Relaxed structures from a DFT study of P on Pb's site in PbTiO3 (P4mm)

They can include metastable forms and reference structures, such as a clean host or a free molecule. Learned potentials proposed many of the starting structures, and made any amorphous part.

A periodic cell (O36PPb11Ti12, charge +3), relaxed in r2SCAN:
60
Lattice="7.6846 -3.8423 4.4826 3.8423 7.6846 -4.4826 -3.8423 7.6846 4.4826" pbc="T T T"
O 3.791 5.68 -2.676
Ti 5.706 5.752 -2.47
O 5.734 5.876 -0.71
O 1.558 1.725 -0.553
O 1.869 5.742 -0.511
O 1.915 9.674 -0.504
Pb 3.95 4.016 0.021
Pb 3.684 11.445 0.021
Pb 7.8 3.806 0.109
Pb 0.01 7.743 0.114
Pb 3.847 7.705 0.126
Pb 7.596 7.688 0.121
P 0.571 0.806 0.317
O 1.64 0.121 1.284
O 0.011 1.839 1.387
O 7.686 1.961 1.623
O 5.75 3.897 1.645
O 5.781 0.008 1.657
O 3.816 1.888 1.66
O 0.007 5.784 1.694
O 3.808 5.766 1.732
O 5.736 7.676 1.68
O 3.81 9.596 1.68
O 1.939 11.559 1.706
O 1.87 3.886 1.775
O 7.668 5.819 1.753
O 1.885 7.693 1.783
O -0.061 9.622 1.817
O 9.504 3.889 1.912
Ti 5.8 1.938 2.051
Ti 5.742 9.663 2.138
Ti 9.636 2.005 2.189
Ti 2.045 2.094 2.16
Ti 1.9 5.825 2.154
Ti 5.745 5.782 2.219
Ti 9.503 5.765 2.224
Ti 1.893 9.645 2.158
O 5.815 1.948 3.82
O 1.936 1.827 3.884
O -1.894 5.672 3.931
O 5.609 9.506 3.882
O 1.946 9.685 3.928
O 1.845 5.816 4.005
O 5.769 5.767 3.992
Pb -0.002 7.794 4.407
Pb 7.623 0.273 4.473
Pb 3.921 7.828 4.476
Pb 3.96 3.713 4.554
Pb 7.589 7.836 4.585
Ti 1.877 5.772 5.908
O 3.805 5.727 6.031
O 3.833 1.869 6.137
O 5.753 3.829 6.144
O 1.819 3.881 6.109
O -0.047 5.93 6.085
O 5.829 -0.027 6.161
O 5.667 7.663 6.231
Ti 5.663 5.767 6.471
Ti 5.731 1.898 6.674
O 3.434 3.917 8.495

A periodic cell (O36PPb11Ti12, charge +3), relaxed in HSE06:
60
Lattice="7.6846 -3.8423 4.4826 3.8423 7.6846 -4.4826 -3.8423 7.6846 4.4826" pbc="T T T"
O 3.965 6.034 -3.197
Ti 5.952 5.653 -2.282
Ti 2.007 9.586 -2.302
O 2.066 5.751 -0.744
O 5.746 5.746 -0.578
O 1.91 9.648 -0.566
Pb 0.121 11.516 -0.073
Pb 0.173 7.585 -0.004
Pb 3.888 7.696 0.142
Pb 3.928 11.48 0.104
Pb -0.085 3.779 0.164
Pb 3.932 3.912 0.151
Pb 7.822 3.906 0.165
Pb 7.72 7.677 0.165
P 0.802 14.783 0.334
O 1.837 -0.018 1.398
O 1.966 7.675 1.636
O 0.01 9.578 1.627
O 5.782 0.022 1.652
O 3.826 1.857 1.703
O 7.693 1.902 1.724
O 1.986 3.839 1.695
O 0.004 5.771 1.68
O 3.888 5.753 1.672
O 7.637 5.819 1.749
O 3.843 9.673 1.652
O 1.86 11.577 1.691
O 5.754 3.849 1.767
O 9.513 3.898 1.813
O 5.729 7.698 1.792
O 0.029 2.053 1.893
Ti 9.574 1.975 2.029
Ti 1.932 5.776 2.123
Ti 1.916 9.595 2.067
Ti 5.738 1.941 2.208
Ti 1.909 2.028 2.189
Ti 5.798 5.801 2.168
Ti 5.752 9.657 2.196
O 1.915 5.812 3.837
O 1.924 9.553 3.798
O 5.684 -1.71 3.918
O 5.765 1.869 3.938
O 1.94 2.002 3.913
O -2.119 6.134 3.917
O 5.656 9.622 3.896
O 5.814 5.82 4.008
Pb 0.242 7.731 4.546
Pb 3.776 7.856 4.508
Pb 3.714 3.806 4.572
Ti 5.785 5.831 5.899
O 5.792 3.856 6.003
O 5.931 7.729 6.059
O 5.748 0.091 6.208
O 3.849 1.971 6.172
O 1.909 3.908 6.159
O 0.032 5.819 6.248
O 3.925 5.863 6.153
Ti 5.728 2.049 6.478
Ti 2.026 5.79 6.705
O 3.923 4.238 8.507

A periodic cell (O36PPb11Ti12, charge +1), relaxed in HSE06:
60
Lattice="7.6846 -3.8423 4.4826 3.8423 7.6846 -4.4826 -3.8423 7.6846 4.4826" pbc="T T T"
O 3.918 5.926 -3.067
Ti 5.91 5.619 -2.322
O 2.003 5.736 -0.693
O 1.987 1.998 -0.611
O 5.766 5.756 -0.617
O 1.915 9.611 -0.624
Pb -0.079 3.808 0.128
Pb 3.837 3.851 0.094
Pb -0.014 7.661 0.098
Pb 3.848 7.67 0.102
Pb 7.69 7.691 0.138
Pb 3.927 11.432 0.079
Pb 7.775 3.855 0.151
P 0.579 14.778 0.375
O 1.735 -0.071 1.427
O 1.938 3.864 1.645
O 1.932 7.67 1.639
O 0.008 9.563 1.632
O 3.834 9.63 1.633
O 5.766 -0.004 1.672
O 3.81 1.845 1.657
O 7.677 1.88 1.706
O -0.027 2.04 1.731
O 5.755 3.814 1.694
O 3.843 5.763 1.656
O 7.669 5.79 1.65
O 5.752 7.71 1.677
O 1.877 11.521 1.707
O 9.52 3.848 1.771
O -0.052 5.783 1.764
Ti 1.86 2.002 2.044
Ti 9.549 1.95 2.082
Ti 9.635 5.725 2.123
Ti 1.911 5.776 2.122
Ti 5.762 5.759 2.098
Ti 1.918 9.569 2.106
Ti 5.731 1.926 2.16
Ti 5.755 9.614 2.17
O 1.867 1.959 3.765
O 1.939 5.777 3.839
O 5.802 5.78 3.828
O 1.91 9.522 3.825
O 5.728 -1.829 3.907
O 5.732 1.927 3.885
O 5.693 9.563 3.875
O -2.227 6.075 3.962
Pb 7.624 7.515 4.496
Pb 0.154 7.735 4.544
Pb 3.822 3.885 4.606
Pb 3.858 7.685 4.602
O 3.825 1.977 6.141
O 5.751 3.846 6.122
O 1.882 3.869 6.15
O 5.855 7.696 6.123
O 5.695 0.093 6.233
O 0 5.806 6.207
O 3.86 5.793 6.198
Ti 5.691 1.992 6.603
Ti 5.766 5.783 6.649
Ti 1.965 5.771 6.683

A periodic cell (O36PPb11Ti12, net moment 1 μB), relaxed in HSE06:
60
Lattice="7.6846 -3.8423 4.4826 3.8423 7.6846 -4.4826 -3.8423 7.6846 4.4826" pbc="T T T"
O 3.9 5.93 -3.076
Ti 5.847 5.683 -2.201
O 2.007 5.742 -0.72
O 1.964 2.012 -0.632
O 1.908 9.589 -0.629
O 5.754 5.775 -0.433
Pb -0.085 3.795 0.124
Pb 3.843 3.862 0.088
Pb 7.758 3.881 0.127
Pb -0.008 7.669 0.098
Pb 3.856 7.676 0.108
Pb 7.678 7.68 0.132
Pb 3.882 11.489 0.16
P 0.584 14.777 0.375
O 1.738 -0.043 1.411
O 3.815 1.845 1.641
O 1.936 3.868 1.64
O 1.924 7.665 1.626
O -0.014 9.545 1.625
O 3.856 9.603 1.645
O 5.79 0.011 1.651
O 7.684 1.891 1.688
O -0.029 2.041 1.726
O 5.758 3.81 1.68
O 3.831 5.762 1.662
O 7.685 5.788 1.652
O 5.767 7.716 1.688
O 1.902 11.463 1.662
O 9.524 3.859 1.753
O -0.054 5.78 1.754
Ti 1.862 1.997 2.029
Ti 5.735 1.923 2.138
Ti 9.552 1.963 2.051
Ti 9.637 5.726 2.12
Ti 1.91 5.786 2.12
Ti 5.765 5.764 2.056
Ti 1.919 9.607 2.099
Ti 5.756 9.619 2.182
O 1.896 1.917 3.744
O 1.95 5.787 3.837
O 5.801 5.766 3.795
O 1.909 9.555 3.827
O 5.708 -1.818 3.888
O 5.736 1.917 3.862
O 5.695 9.576 3.886
O -2.226 6.076 3.963
Pb 7.65 7.505 4.517
Pb 3.816 3.886 4.594
Pb 0.154 7.713 4.559
Pb 3.863 7.678 4.577
O 3.835 1.961 6.141
O 1.916 3.843 6.144
O 5.738 3.838 6.113
O 3.859 5.792 6.149
O 5.852 7.701 6.106
O 5.704 0.09 6.231
O 0.067 5.778 6.151
Ti 5.687 1.991 6.598
Ti 5.746 5.788 6.632
Ti 1.924 5.769 6.655

A periodic cell (O36PPb11Ti12, charge -1), relaxed in HSE06:
60
Lattice="7.6846 -3.8423 4.4826 3.8423 7.6846 -4.4826 -3.8423 7.6846 4.4826" pbc="T T T"
O 3.829 5.659 -2.605
Ti 1.973 5.834 -2.282
Ti 5.723 5.81 -2.254
O 1.901 5.762 -0.552
O 1.907 9.659 -0.574
O 5.767 5.697 -0.531
Pb 0.116 7.697 -0.023
Pb 7.723 7.648 0.123
Pb 3.847 7.689 0.122
Pb 3.791 11.54 0.147
Pb 7.801 3.85 0.182
Pb 3.873 3.883 0.188
Pb -0.035 11.578 0.203
Pb -0.11 3.864 0.252
O 3.847 5.748 1.649
O 1.943 7.705 1.649
O 5.739 7.699 1.627
O 3.826 9.628 1.642
O 5.797 -0.02 1.735
O 3.85 1.929 1.69
O 7.691 1.885 1.686
O 1.926 3.84 1.655
O 5.77 3.841 1.727
O -0.025 5.833 1.687
O 7.68 5.776 1.679
O -0.018 9.607 1.686
O 1.931 11.54 1.677
O -0.002 1.987 1.829
O 1.995 -0.001 1.946
O 9.507 3.837 1.876
Ti 1.856 5.773 2.078
Ti 5.784 5.799 2.116
Ti 1.901 9.626 2.127
Ti 5.728 9.612 2.105
Ti 1.856 1.864 2.199
Ti 5.778 1.93 2.165
Ti 9.657 5.78 2.176
O -2.108 8.849 3.681
O 1.905 5.76 3.809
O 5.785 5.901 3.838
P -3.049 7.419 3.761
O 5.717 9.527 3.818
O 1.935 9.597 3.849
O 5.746 -1.928 3.899
O 5.783 1.884 3.882
O 1.882 2.009 3.918
O -1.991 6.155 3.988
Pb 3.656 3.889 4.413
Pb 3.858 7.747 4.603
Pb 0.13 7.673 4.704
O 5.811 3.933 5.681
O 3.778 1.903 5.995
O 1.891 3.848 6.123
O 3.832 5.713 6.085
O 5.72 0.018 6.199
O 0.013 5.752 6.213
O 5.731 7.602 6.199
Ti 5.705 5.693 6.413
Ti 5.585 2.2 6.494
Ti 1.911 5.733 6.675

A periodic cell (O36PPb11Ti12, charge +3), relaxed in DD-RSH-CAM:
60
Lattice="7.6846 -3.8423 4.4826 3.8423 7.6846 -4.4826 -3.8423 7.6846 4.4826" pbc="T T T"
O 3.984 6.03 -3.199
Ti 5.969 5.639 -2.282
Ti 2.012 9.58 -2.302
O 2.069 5.751 -0.773
O 5.747 5.737 -0.594
O 1.919 9.639 -0.577
Pb 0.127 11.502 -0.058
Pb 0.168 7.573 0.001
Pb 3.939 11.473 0.118
Pb -0.107 3.78 0.184
Pb 3.935 3.928 0.176
Pb 7.829 3.923 0.174
Pb 3.9 7.683 0.154
Pb 7.734 7.67 0.177
P 0.807 14.776 0.336
O 1.829 -0.037 1.401
O 5.785 0.032 1.645
O 1.96 7.674 1.625
O 0.006 9.584 1.594
O 3.819 1.864 1.708
O 7.688 1.91 1.709
O 1.982 3.849 1.71
O -0.001 5.78 1.687
O 3.888 5.76 1.677
O 3.847 9.661 1.653
O 1.87 11.569 1.687
O 5.751 3.855 1.771
O 9.514 3.897 1.804
O 7.635 5.82 1.755
O 5.74 7.692 1.798
O 0.028 2.059 1.896
Ti 9.569 1.976 2.017
Ti 1.928 5.778 2.133
Ti 1.911 9.594 2.06
Ti 5.734 1.945 2.21
Ti 1.903 2.042 2.196
Ti 5.795 5.799 2.183
Ti 5.754 9.651 2.205
O 1.909 5.824 3.833
O 1.909 9.542 3.775
O 5.693 -1.703 3.898
O 5.765 1.87 3.926
O 1.936 2.008 3.907
O -2.124 6.143 3.917
O 5.652 9.623 3.894
O 5.809 5.818 4.011
Pb 3.766 7.866 4.508
Pb 3.713 3.8 4.579
Pb 0.254 7.737 4.561
Ti 5.778 5.828 5.879
O 5.789 3.857 6.004
O 5.917 7.722 6.038
O 3.923 5.856 6.137
O 5.745 0.099 6.207
O 3.853 1.972 6.173
O 1.916 3.901 6.164
O 0.042 5.815 6.245
Ti 5.727 2.061 6.495
Ti 2.024 5.798 6.697
O 3.922 4.231 8.532

A periodic cell (O36PPb11Ti12, charge +2, net moment 1 μB), relaxed in DD-RSH-CAM:
60
Lattice="7.6846 -3.8423 4.4826 3.8423 7.6846 -4.4826 -3.8423 7.6846 4.4826" pbc="T T T"
P 3.838 7.685 -3.238
O 3.839 6.069 -2.855
Ti 5.859 5.68 -2.414
O 1.882 5.715 -0.691
O 5.798 5.709 -0.702
O 1.884 9.656 -0.689
O 2.016 1.981 -0.59
Pb 7.637 3.84 0.018
Pb 3.85 3.881 0.046
Pb -0.022 11.451 0.031
Pb -0.032 7.682 0.135
Pb 7.646 7.755 0.1
Pb 3.915 11.494 0.1
Pb 3.854 7.71 0.192
O 1.603 0 1.644
O 5.805 0.018 1.631
O -0.004 1.616 1.629
O 5.725 3.826 1.61
O 9.916 3.844 1.642
O 3.82 5.746 1.65
O -0.005 5.777 1.65
O 0.003 9.592 1.647
O 3.82 1.838 1.67
O 7.709 1.999 1.664
O 1.842 3.825 1.671
O 7.699 5.677 1.67
O 1.925 7.688 1.672
O 5.758 7.668 1.664
O 3.834 9.62 1.667
O 1.853 11.546 1.673
Ti 9.521 1.832 2.085
Ti 5.758 1.919 2.092
Ti 2.007 2.011 2.068
Ti 5.732 5.737 2.103
Ti 1.898 5.773 2.107
Ti 9.514 5.854 2.088
Ti 1.907 9.593 2.113
Ti 5.779 9.62 2.202
O 1.949 1.949 3.778
O 5.779 1.897 3.8
O 1.904 5.798 3.82
O 5.763 5.758 3.809
O 1.912 9.607 3.828
O 5.714 -1.823 3.881
O -1.824 5.709 3.9
O 5.703 9.54 3.887
Pb 7.637 0.076 4.513
Pb 0.081 7.658 4.501
Pb 3.833 7.617 4.561
Pb 3.858 3.847 4.713
O 5.827 -0.015 6.164
O 3.852 1.89 6.206
O 5.775 3.84 6.215
O 1.906 3.863 6.207
O -0.009 5.848 6.167
O 3.868 5.8 6.204
O 5.844 7.704 6.163
Ti 5.77 1.945 6.695
Ti 5.776 5.739 6.689
Ti 1.963 5.781 6.677

A periodic cell (O36PPb11Ti12, charge +1), relaxed in DD-RSH-CAM:
60
Lattice="7.6846 -3.8423 4.4826 3.8423 7.6846 -4.4826 -3.8423 7.6846 4.4826" pbc="T T T"
O 3.935 5.921 -3.075
Ti 5.915 5.612 -2.316
O 2.005 5.743 -0.718
O 1.99 2.009 -0.622
O 5.766 5.753 -0.625
O 1.915 9.608 -0.638
Pb -0.094 3.804 0.146
Pb 3.833 3.857 0.109
Pb -0.019 7.66 0.119
Pb 3.849 7.666 0.12
Pb 3.943 11.414 0.093
Pb 7.785 3.866 0.16
Pb 7.694 7.692 0.157
P 0.589 14.767 0.377
O 1.738 -0.086 1.417
O 3.81 1.855 1.644
O 1.931 3.869 1.647
O 7.671 5.791 1.649
O 1.927 7.667 1.639
O 0.003 9.567 1.636
O 3.839 9.623 1.632
O 5.761 -0.001 1.668
O 7.678 1.883 1.702
O -0.031 2.048 1.736
O 5.759 3.822 1.688
O 3.846 5.765 1.656
O 5.76 7.707 1.679
O 1.891 11.514 1.715
O 9.518 3.852 1.768
O -0.058 5.791 1.769
Ti 1.857 2.008 2.026
Ti 5.729 1.935 2.146
Ti 9.548 1.959 2.068
Ti 9.634 5.724 2.125
Ti 1.911 5.778 2.125
Ti 5.766 5.757 2.104
Ti 1.921 9.564 2.099
Ti 5.753 9.61 2.176
O 1.867 1.963 3.737
O 1.939 5.775 3.828
O 5.809 5.778 3.822
O 1.902 9.513 3.808
O 5.724 -1.819 3.888
O 5.728 1.935 3.856
O 5.688 9.552 3.866
O -2.233 6.078 3.976
Pb 7.611 7.499 4.51
Pb 3.822 3.882 4.626
Pb 0.161 7.748 4.556
Pb 3.856 7.682 4.611
O 5.745 3.844 6.139
O 5.846 7.699 6.12
O 5.697 0.103 6.232
O 3.83 1.975 6.158
O 1.885 3.861 6.151
O 0.003 5.791 6.21
O 3.856 5.793 6.196
Ti 5.687 1.995 6.625
Ti 1.962 5.769 6.676
Ti 5.757 5.789 6.655

A periodic cell (O36PPb11Ti12, charge -1), relaxed in DD-RSH-CAM:
60
Lattice="7.6846 -3.8423 4.4826 3.8423 7.6846 -4.4826 -3.8423 7.6846 4.4826" pbc="T T T"
O 3.833 5.662 -2.618
Ti 1.977 5.83 -2.282
Ti 5.721 5.816 -2.264
Ti 1.973 9.61 -2.295
O 5.762 5.698 -0.55
O 1.916 5.761 -0.564
O 1.907 9.657 -0.577
Pb 0.118 7.678 -0.006
Pb 7.716 7.632 0.144
Pb 3.84 7.677 0.141
Pb 3.88 3.877 0.219
Pb 7.8 3.86 0.201
Pb 3.788 11.548 0.166
Pb -0.028 11.591 0.214
Pb -0.101 3.855 0.276
O 5.723 7.683 1.647
O 3.82 9.629 1.636
O 5.794 -0.007 1.737
O 3.856 1.93 1.72
O 7.687 1.899 1.694
O 1.933 3.837 1.682
O 3.85 5.744 1.663
O -0.007 5.82 1.67
O 7.666 5.771 1.7
O 1.936 7.703 1.656
O -0.019 9.616 1.658
O 1.93 11.547 1.672
O 0.003 1.996 1.849
O 5.761 3.844 1.751
O 2 0.007 1.932
O 9.506 3.834 1.871
Ti 1.862 5.771 2.088
Ti 5.782 5.8 2.149
Ti 1.899 9.628 2.111
Ti 5.725 9.606 2.094
Ti 1.854 1.867 2.22
Ti 5.78 1.928 2.189
O -2.099 8.824 3.591
P -3.016 7.422 3.714
O 1.899 5.761 3.805
O 5.699 9.532 3.796
O 1.933 9.602 3.82
O 5.741 -1.928 3.876
O 5.787 1.876 3.894
O 1.879 2 3.93
O 5.777 5.891 3.868
O -1.958 6.186 3.953
Pb 3.638 3.891 4.434
Pb 3.85 7.78 4.615
Pb 0.124 7.69 4.734
O 5.807 3.92 5.68
O 3.767 1.889 6.004
O 1.892 3.85 6.121
O 3.829 5.724 6.064
O 5.721 -0.005 6.193
O 0.015 5.761 6.208
O 5.735 7.612 6.184
Ti 5.709 5.695 6.351
Ti 5.585 2.189 6.468
Ti 1.913 5.74 6.664

A periodic cell (O36PPb11Ti12, net moment 1 μB), relaxed in DD-RSH-CAM:
60
Lattice="7.6846 -3.8423 4.4826 3.8423 7.6846 -4.4826 -3.8423 7.6846 4.4826" pbc="T T T"
O 3.909 5.934 -3.078
Ti 5.854 5.673 -2.189
O 2.015 5.746 -0.749
O 1.963 2.019 -0.64
O 1.899 9.584 -0.64
O 5.755 5.779 -0.42
Pb -0.032 11.338 0.047
Pb -0.098 3.806 0.143
Pb 3.842 3.868 0.1
Pb 7.759 3.886 0.142
Pb -0.013 7.663 0.109
Pb 3.856 7.678 0.122
Pb 7.682 7.687 0.147
Pb 3.876 11.488 0.186
P 0.592 14.768 0.38
O 1.733 -0.052 1.408
O 5.786 0.013 1.646
O 3.814 1.851 1.629
O 1.933 3.87 1.637
O 7.69 5.793 1.643
O 1.919 7.66 1.627
O -0.015 9.545 1.623
O 7.683 1.891 1.678
O -0.035 2.05 1.724
O 5.757 3.813 1.67
O 9.517 3.861 1.746
O 3.828 5.767 1.657
O 5.769 7.717 1.684
O 3.858 9.601 1.654
O 1.908 11.446 1.666
O -0.061 5.791 1.763
Ti 1.857 2.001 2.024
Ti 9.55 1.966 2.037
Ti 5.767 5.761 2.041
Ti 5.737 1.931 2.128
Ti 9.635 5.723 2.124
Ti 1.908 5.781 2.119
Ti 1.921 9.593 2.102
Ti 5.759 9.613 2.183
O 1.896 1.914 3.721
O 5.733 1.926 3.838
O 1.955 5.787 3.824
O 5.807 5.768 3.768
O 1.9 9.537 3.815
O 5.712 -1.807 3.876
O 5.693 9.567 3.876
O -2.233 6.084 3.967
Pb 3.818 3.881 4.608
Pb 0.16 7.708 4.574
Pb 3.866 7.68 4.588
O 5.736 3.836 6.122
O 5.848 7.694 6.101
O 5.704 0.099 6.231
O 3.839 1.966 6.152
O 1.918 3.843 6.155
O 0.079 5.771 6.153
O 3.861 5.79 6.153
Ti 5.683 1.994 6.617
Ti 5.749 5.787 6.637
Ti 1.929 5.775 6.655

A periodic cell (O36PPb11Ti12, charge +2, net moment 1 μB), relaxed in HSE06:
60
Lattice="7.6846 -3.8423 4.4826 3.8423 7.6846 -4.4826 -3.8423 7.6846 4.4826" pbc="T T T"
P 3.838 7.686 -3.262
O 3.841 6.069 -2.851
Ti 5.863 5.685 -2.404
O 1.876 5.722 -0.669
O 5.807 5.725 -0.679
O 1.878 9.648 -0.666
O 2.006 1.986 -0.578
Pb 7.646 3.844 0.006
Pb 3.849 3.867 0.035
Pb -0.028 7.686 0.116
Pb 7.652 7.752 0.088
Pb 3.913 11.495 0.088
Pb 3.855 7.71 0.187
O 1.622 0.002 1.614
O 5.806 0.019 1.635
O -0.004 1.616 1.633
O 5.725 3.825 1.613
O 9.899 3.843 1.612
O 0.002 9.593 1.645
O 3.821 1.84 1.668
O 7.707 1.998 1.666
O 1.835 3.822 1.679
O 3.816 5.741 1.652
O 7.696 5.675 1.672
O -0.006 5.778 1.651
O 1.922 7.686 1.668
O 5.759 7.664 1.664
O 3.833 9.621 1.669
O 1.85 11.552 1.678
Ti 9.52 1.834 2.092
Ti 5.759 1.919 2.099
Ti 2.008 2.008 2.082
Ti 5.727 5.735 2.107
Ti 1.895 5.771 2.109
Ti 9.512 5.852 2.096
Ti 1.905 9.591 2.11
Ti 5.783 9.621 2.197
O 1.951 1.939 3.803
O 5.781 1.898 3.819
O 1.899 5.794 3.833
O 5.764 5.757 3.824
O 1.917 9.607 3.838
O 5.72 -1.828 3.89
O -1.829 5.711 3.914
O 5.706 9.542 3.892
Pb 7.64 0.078 4.507
Pb 0.07 7.648 4.488
Pb 3.832 7.627 4.546
Pb 7.663 7.61 4.504
Pb 3.859 3.844 4.687
O 5.831 -0.017 6.177
O 3.855 1.888 6.206
O 5.774 3.842 6.212
O 1.906 3.864 6.201
O 3.872 5.801 6.203
O -0.004 5.851 6.169
O 5.849 7.706 6.169
Ti 5.769 1.952 6.698
Ti 5.775 5.739 6.689
Ti 1.97 5.782 6.675

A periodic cell (O36PPb11Ti12, charge +3), relaxed in DD-RSH-CAM:
60
Lattice="7.6846 -3.8423 4.4826 3.8423 7.6846 -4.4826 -3.8423 7.6846 4.4826" pbc="T T T"
O 3.784 5.669 -2.678
Ti 5.688 5.728 -2.482
O 5.741 5.864 -0.78
O 1.547 1.721 -0.551
O 1.861 5.739 -0.567
O 1.902 9.668 -0.546
Pb 3.957 4.031 0.063
Pb 3.671 11.434 0.054
Pb 7.812 3.799 0.151
Pb 3.842 7.713 0.166
Pb 7.592 7.701 0.168
Pb 0 7.758 0.174
Pb -0.119 11.644 0.157
P 0.592 0.819 0.347
O 1.663 0.14 1.286
O 0.051 1.848 1.405
O 5.767 -0.001 1.601
O 7.688 1.955 1.601
O 5.756 3.896 1.635
O 3.826 1.908 1.662
O 0.015 5.785 1.714
O 3.803 5.779 1.722
O 5.738 7.682 1.658
O 3.8 9.608 1.664
O 1.919 11.544 1.685
O 1.894 3.91 1.795
O 7.665 5.827 1.757
O 1.886 7.684 1.788
O -0.082 9.607 1.808
O 9.487 3.893 1.912
Ti 5.807 1.933 2.044
Ti 5.733 9.664 2.123
Ti 9.639 2.018 2.192
Ti 2.067 2.124 2.169
Ti 1.906 5.829 2.181
Ti 5.748 5.776 2.206
Ti 9.479 5.76 2.23
Ti 1.881 9.641 2.161
O 1.955 1.845 3.843
O 5.837 1.925 3.76
O 5.598 9.52 3.813
O -1.911 5.668 3.897
O 5.761 5.758 3.922
O 1.934 9.689 3.876
O 1.866 5.814 4
Pb 7.618 0.296 4.532
Pb 0.019 7.803 4.458
Pb 3.949 7.827 4.511
Pb 3.968 3.711 4.595
Ti 1.872 5.765 5.873
O 3.812 5.731 6.031
O -0.033 5.89 6.034
O 3.834 1.875 6.137
O 1.842 3.89 6.076
O 5.824 -0.026 6.173
O 5.74 3.841 6.154
O 5.668 7.637 6.216
Ti 5.632 5.755 6.52
Ti 5.724 1.889 6.694
O 3.456 3.932 8.549
